Relaxed structures: Ga2AlAs3

The amount of Bi in Ga2AlAs3 was varied, by putting it in place of one As atom (site 5 of 6) in cells of 48 and 12 atoms. In each cell the atoms and the lattice relaxed.

Bi substituting for As (site 5 of 6) in Ga2AlAs3 (P3m1), 4.17% Bi, relaxed in PBEsol (GPAW):
{"group": "P3m1", "cell": {"a": 8.088, "c": 19.763}, "sites": [["Al", "1a", 0, 0, 0.1665], ["Al", "1c", "2/3", "1/3", 0.8341], ["Al", "3d", 0.1766, 0.3532, 0.8366], ["Al", "3d", 0.5007, 0.0014, 0.167], ["As", "1a", 0, 0, 0.2913], ["As", "1b", "1/3", "2/3", 0.1294], ["As", "1b", "1/3", "2/3", 0.6242], ["As", "1c", "2/3", "1/3", 0.4557], ["As", "1c", "2/3", "1/3", 0.9587], ["As", "3d", 0.1666, 0.3332, 0.4578], ["As", "3d", 0.1689, 0.3378, 0.9609], ["As", "3d", 0.3334, 0.1667, 0.1258], ["As", "3d", 0.3371, 0.1686, 0.6224], ["As", "3d", 0.5, 0, 0.2914], ["As", "3d", 0.5007, 0.0015, 0.7917], ["Bi", "1a", 0, 0, 0.7917], ["Ga", "1a", 0, 0, 0.6577], ["Ga", "1b", "1/3", "2/3", 0.0057], ["Ga", "1b", "1/3", "2/3", 0.499], ["Ga", "1c", "2/3", "1/3", 0.332], ["Ga", "3d", 0.0009, 0.5004, 0.666], ["Ga", "3d", 0.1667, 0.3333, 0.333], ["Ga", "3d", 0.3334, 0.1667, 0.0006], ["Ga", "3d", 0.336, 0.168, 0.498]]}

Bi substituting for As (site 5 of 6) in Ga2AlAs3 (P3m1), 16.7% Bi, relaxed in PBEsol (GPAW):
12
Lattice="4.0976 0 0 -2.0488 3.5486 0 0 0 20.127" pbc="T T T"
Ga 0 0 0.169
As 0 0 2.639
Al 0 2.366 3.414
As 0 2.366 5.875
Ga 2.049 1.183 6.666
As 2.049 1.183 9.13
Ga 0 0 9.899
As 0 0 12.377
Ga 0 2.366 13.148
Bi 0 2.366 15.87
Al 2.049 1.183 17.046
As 2.049 1.183 19.497
